CsRbCdPb (Ama2)

This crystal was modelled from Cs2CdPb (Cmcm) by replacing 50% of the Cs by Rb in an ordered pattern.

How was it computed?
VASP relaxed the cell in HSE06, with PBE PAW potentials (Rb_sv, Cd, Cs_sv, Pb_d), a 450 eV cutoff, Gaussian smearing of 0.02 eV, 25% exact exchange screened at 0.2 1/Å, and energies, forces and stresses corrected to twice the k-points along each axis by r2SCAN's change. That geometry also served for G0W0@r2SCAN (VASP).

Computing times, on virtual CPUs of a shared Intel Xeon server
Method | k-points | One run
HSE06 (VASP) | 3×3×3 | 4.3 min on 16 CPUs
r2SCAN (VASP) | 4×4×4 | 4.6 min on 2 CPUs
TPSS (VASP) | 4×4×4 | 8 min on 1 CPU
HSE12s (VASP) | 2×2×2 | 1.9 min on 8 CPUs
G0W0@r2SCAN (VASP) | 2×2×2 | 41 min on 16 CPUs
One run is the wall time to compute the 8-atom cell from scratch, at fixed geometry with those k-points, plus any analysis of its bands, orbitals and charges, which differs between methods. Semilocal runs correct the energies, forces and stresses of HSE06 (VASP) for a coarse k-mesh, and a single run's time leaves them out.

The G0W0@r2SCAN gap is rough, as its basis and k-mesh aren't fully converged. Spin-orbit coupling is left out of the properties listed below, though the crystal holds Pb. The HSE06 k-mesh is coarse, which can put its gap about 0.05 eV off. A review of the runs doubts the band gap from PBEsol+D3(BJ) (GPAW) and LDA (SIESTA), as the result may owe much to the strain of another method's geometry.

Where are the atoms?
The crystal is orthorhombic (Ama2). Its primitive cell in JSON:
{"lattice_angstrom": [[5.9585, -4.4643, 0.0], [5.9585, 4.4643, 0.0], [0.0, 0.0, 7.0216]], "species": ["Cd", "Cd", "Cs", "Cs", "Rb", "Rb", "Pb", "Pb"], "fractional": [[0.9952, 0.9952, 0.0], [0.9952, 0.9952, 0.5], [0.8191, 0.5206, 0.25], [0.5206, 0.8191, 0.75], [0.1835, 0.4752, 0.75], [0.4752, 0.1835, 0.25], [0.2589, 0.7522, 0.25], [0.7522, 0.2589, 0.75]]}

What does the calculation predict?
Band gap (eV): HSE06 gives 0.46, G0W0@r2SCAN gives 0.67
Formation energy (eV/atom): HSE06 gives −0.198
Volume per atom (Å³): HSE06 gives 46.69

In HSE06 the gap is indirect. Local-orbital LDA in the program SIESTA disagrees on the band gap, giving 0.00 eV. PBEsol+D3(BJ) in the program GPAW disagrees on the band gap, giving 0.14 eV.

What is known of its stability?
At 0 K, the machine-learned potential PET-OMat-S finds no imaginary vibration in a supercell of 64 atoms.